Relaxed structures: MgCd2S3

In MgCd2S3, every Mg atom was replaced by Be or Zn. Each began in the structure of MgCd2S3, and the atoms and the lattice relaxed within its symmetry.

MgCd2S3 (P-3m1), relaxed in BEEF-vdW (VASP):
{"group": "P-3m1", "cell": {"a": 3.846, "c": 9.449}, "sites": [["Cd", "2d", "1/3", "2/3", 0.3283], ["Mg", "1a", 0, 0, 0], ["S", "1b", 0, 0, 0.5], ["S", "2d", "1/3", "2/3", 0.846]]}

MgCd2S3 (P-3m1), relaxed in LDA+U (our DFT code):
{"group": "P-3m1", "cell": {"a": 3.733, "c": 9.131}, "sites": [["Cd", "2d", "1/3", "2/3", 0.3294], ["Mg", "1a", 0, 0, 0], ["S", "1b", 0, 0, 0.5], ["S", "2d", "1/3", "2/3", 0.8423]]}

MgCd2S3 (P-3m1), relaxed in r2SCAN+D3(BJ)-ATM (our DFT code):
{"group": "P-3m1", "cell": {"a": 3.784, "c": 9.282}, "sites": [["Cd", "2d", "1/3", "2/3", 0.329], ["Mg", "1a", 0, 0, 0], ["S", "1b", 0, 0, 0.5], ["S", "2d", "1/3", "2/3", 0.8438]]}

MgCd2S3 (P-3m1), relaxed in N12-SX (VASP):
{"group": "P-3m1", "cell": {"a": 3.783, "c": 9.295}, "sites": [["Cd", "2d", "1/3", "2/3", 0.3283], ["Mg", "1a", 0, 0, 0], ["S", "1b", 0, 0, 0.5], ["S", "2d", "1/3", "2/3", 0.8449]]}

MgCd2S3 (P-3m1), relaxed in LDA (CP2K):
{"group": "P-3m1", "cell": {"a": 3.764, "c": 9.202}, "sites": [["Cd", "2d", "1/3", "2/3", 0.3294], ["Mg", "1a", 0, 0, 0], ["S", "1b", 0, 0, 0.5], ["S", "2d", "1/3", "2/3", 0.842]]}

BeCd2S3 (P-3m1), unstable to distortion according to a learned potential, relaxed in r2SCAN (our DFT code):
{"group": "P-3m1", "cell": {"a": 3.643, "c": 9.197}, "sites": [["Be", "1a", 0, 0, 0], ["Cd", "2d", "1/3", "2/3", 0.3205], ["S", "1b", 0, 0, 0.5], ["S", "2d", "1/3", "2/3", 0.8651]]}

BeCd2S3 (P-3m1), unstable to distortion according to a learned potential, relaxed in PBEsol (VASP):
{"group": "P-3m1", "cell": {"a": 3.604, "c": 9.134}, "sites": [["Be", "1a", 0, 0, 0], ["Cd", "2d", "1/3", "2/3", 0.3198], ["S", "1b", 0, 0, 0.5], ["S", "2d", "1/3", "2/3", 0.8672]]}

BeCd2S3 (P-3m1), unstable to distortion according to a learned potential, relaxed in BEEF-vdW (VASP):
{"group": "P-3m1", "cell": {"a": 3.673, "c": 9.334}, "sites": [["Be", "1a", 0, 0, 0], ["Cd", "2d", "1/3", "2/3", 0.3194], ["S", "1b", 0, 0, 0.5], ["S", "2d", "1/3", "2/3", 0.8682]]}

BeCd2S3 (P-3m1), unstable to distortion according to a learned potential, relaxed in LDA+U (our DFT code):
{"group": "P-3m1", "cell": {"a": 3.567, "c": 9.025}, "sites": [["Be", "1a", 0, 0, 0], ["Cd", "2d", "1/3", "2/3", 0.3201], ["S", "1b", 0, 0, 0.5], ["S", "2d", "1/3", "2/3", 0.8663]]}

BeCd2S3 (P-3m1), unstable to distortion according to a learned potential, relaxed in r2SCAN+D3(BJ)-ATM (our DFT code):
{"group": "P-3m1", "cell": {"a": 3.626, "c": 9.163}, "sites": [["Be", "1a", 0, 0, 0], ["Cd", "2d", "1/3", "2/3", 0.3203], ["S", "1b", 0, 0, 0.5], ["S", "2d", "1/3", "2/3", 0.8653]]}

BeCd2S3 (P-3m1), unstable to distortion according to a learned potential, relaxed in N12-SX (VASP):
{"group": "P-3m1", "cell": {"a": 3.61, "c": 9.193}, "sites": [["Be", "1a", 0, 0, 0], ["Cd", "2d", "1/3", "2/3", 0.3193], ["S", "1b", 0, 0, 0.5], ["S", "2d", "1/3", "2/3", 0.8676]]}

BeCd2S3 (P-3m1), unstable to distortion according to a learned potential, relaxed in HSE06 (our DFT code):
{"group": "P-3m1", "cell": {"a": 3.632, "c": 9.188}, "sites": [["Be", "1a", 0, 0, 0], ["Cd", "2d", "1/3", "2/3", 0.3199], ["S", "1b", 0, 0, 0.5], ["S", "2d", "1/3", "2/3", 0.8664]]}

ZnCd2S3 (P-3m1), unstable to distortion according to a learned potential, relaxed in r2SCAN (our DFT code):
{"group": "P-3m1", "cell": {"a": 3.757, "c": 9.274}, "sites": [["Cd", "2d", "1/3", "2/3", 0.3265], ["S", "1b", 0, 0, 0.5], ["S", "2d", "1/3", "2/3", 0.8501], ["Zn", "1a", 0, 0, 0]]}

ZnCd2S3 (P-3m1), unstable to distortion according to a learned potential, relaxed in PBEsol (VASP):
{"group": "P-3m1", "cell": {"a": 3.722, "c": 9.203}, "sites": [["Cd", "2d", "1/3", "2/3", 0.3262], ["S", "1b", 0, 0, 0.5], ["S", "2d", "1/3", "2/3", 0.8509], ["Zn", "1a", 0, 0, 0]]}

ZnCd2S3 (P-3m1), unstable to distortion according to a learned potential, relaxed in BEEF-vdW (VASP):
{"group": "P-3m1", "cell": {"a": 3.817, "c": 9.414}, "sites": [["Cd", "2d", "1/3", "2/3", 0.3266], ["S", "1b", 0, 0, 0.5], ["S", "2d", "1/3", "2/3", 0.8501], ["Zn", "1a", 0, 0, 0]]}

ZnCd2S3 (P-3m1), unstable to distortion according to a learned potential, relaxed in LDA+U (our DFT code):
{"group": "P-3m1", "cell": {"a": 3.683, "c": 9.099}, "sites": [["Cd", "2d", "1/3", "2/3", 0.3266], ["S", "1b", 0, 0, 0.5], ["S", "2d", "1/3", "2/3", 0.8495], ["Zn", "1a", 0, 0, 0]]}

ZnCd2S3 (P-3m1), unstable to distortion according to a learned potential, relaxed in r2SCAN+D3(BJ)-ATM (our DFT code):
{"group": "P-3m1", "cell": {"a": 3.74, "c": 9.236}, "sites": [["Cd", "2d", "1/3", "2/3", 0.3264], ["S", "1b", 0, 0, 0.5], ["S", "2d", "1/3", "2/3", 0.8502], ["Zn", "1a", 0, 0, 0]]}

ZnCd2S3 (P-3m1), unstable to distortion according to a learned potential, relaxed in N12-SX (VASP):
{"group": "P-3m1", "cell": {"a": 3.744, "c": 9.253}, "sites": [["Cd", "2d", "1/3", "2/3", 0.326], ["S", "1b", 0, 0, 0.5], ["S", "2d", "1/3", "2/3", 0.851], ["Zn", "1a", 0, 0, 0]]}

ZnCd2S3 (P-3m1), unstable to distortion according to a learned potential, relaxed in HSE06 (our DFT code):
{"group": "P-3m1", "cell": {"a": 3.761, "c": 9.276}, "sites": [["Cd", "2d", "1/3", "2/3", 0.3267], ["S", "1b", 0, 0, 0.5], ["S", "2d", "1/3", "2/3", 0.8494], ["Zn", "1a", 0, 0, 0]]}

ZnCd2S3 (P-3m1), unstable to distortion according to a learned potential, relaxed in LDA (CP2K):
{"group": "P-3m1", "cell": {"a": 3.698, "c": 9.169}, "sites": [["Cd", "2d", "1/3", "2/3", 0.3261], ["S", "1b", 0, 0, 0.5], ["S", "2d", "1/3", "2/3", 0.8523], ["Zn", "1a", 0, 0, 0]]}
